Relaxed structures: Y4Ge3

In Y4Ge3 at 1.5 GPa, every Y atom was replaced by Sc or Lu. Each began in the structure of Y4Ge3, and the atoms and the lattice relaxed at 1.5 GPa within its symmetry.

Y4Ge3 (I-43d), at 1.5 GPa, relaxed in TM (VASP):
{"group": "I-43d", "cell": {"a": 8.719}, "sites": [["Ge", "12b", 0, 0.25, 0.875], ["Y", "16c", 0.0669, 0.4331, 0.5669]]}

Lu4Ge3 (I-43d), at 1.5 GPa, relaxed in r2SCAN (VASP):
{"group": "I-43d", "cell": {"a": 8.547}, "sites": [["Ge", "12b", 0, 0.25, 0.875], ["Lu", "16c", 0.0668, 0.4332, 0.5668]]}

Lu4Ge3 (I-43d), at 1.5 GPa, relaxed in PBEsol (GPAW):
{"group": "I-43d", "cell": {"a": 8.457}, "sites": [["Ge", "12b", 0, 0.25, 0.875], ["Lu", "16c", 0.0681, 0.4319, 0.5681]]}

Lu4Ge3 (I-43d), at 1.5 GPa, relaxed in TM (VASP):
{"group": "I-43d", "cell": {"a": 8.44}, "sites": [["Ge", "12b", 0, 0.25, 0.875], ["Lu", "16c", 0.0687, 0.4313, 0.5687]]}
